Computed properties of Ti4WCN4 (Imm2)

Ti4WCN4 was built from Ti4MoCN4 (Imm2; itself made from TiN by substitution) by replacing Mo by W.

How was it computed?
Structure relaxed by PBE in our DFT code. Relaxed separately: the machine-learned potential SevenNet-0.

Computing times, on virtual CPUs of a shared Intel Xeon (Granite Rapids) server
Method | k-points | One run
PBE (our DFT code) | 11×11×11 | 3.3 min on 1 CPU
r2SCAN (VASP) | 11×11×11 | not given
SevenNet-0 | n/a | under 1 s on 1 CPU
One run is the wall time to compute the 10-atom cell from scratch, at fixed geometry with those k-points, plus any analysis of its bands, orbitals and charges, which differs between methods.

A machine-learned potential finds that this structure, once disturbed, distorts and gains at least 10 meV per atom. The density of states is a broadened average over interpolated bands, and can be 20% or more from the value at the Fermi level itself. The formation energy's elemental references include diamond-cubic C.

Where are the atoms?
data_Ti4WCN4
_symmetry_space_group_name_H-M 'Imm2'
_symmetry_Int_Tables_number 44
_cell_length_a 3.014
_cell_length_b 4.268
_cell_length_c 15.243
_cell_angle_alpha 90
_cell_angle_beta 90
_cell_angle_gamma 90
loop_
_atom_site_label
_atom_site_fract_x
_atom_site_fract_y
_atom_site_fract_z
C1 0 0.5 0.4001
N1 0.5 0 0.4986
N2 0.5 0 0.1001
N3 0 0.5 0.2021
N4 0.5 0 0.299
Ti1 0 0 0.9978
Ti2 0 0 0.2
Ti3 0 0 0.8027
Ti4 0 0 0.3985
W1 0 0 0.6011

What is known of its stability?
At 0 K, SevenNet-0 finds no imaginary vibration in a supercell of 80 atoms.

What does the calculation predict?
Method | Formation energy (eV/atom) | Volume per atom (Å³) | Bulk modulus (GPa) | Density of states at E_F (states/eV per atom)
PBE | −1.217 | 9.81 | n/a | 0.45
SevenNet-0 | −1.300 | 9.79 | 278 | n/a

It has no band gap in PBE, and the states at the Fermi level are mainly Ti d and W d. The tight-binding model GFN1-xTB has no result, as it failed a test of convergence.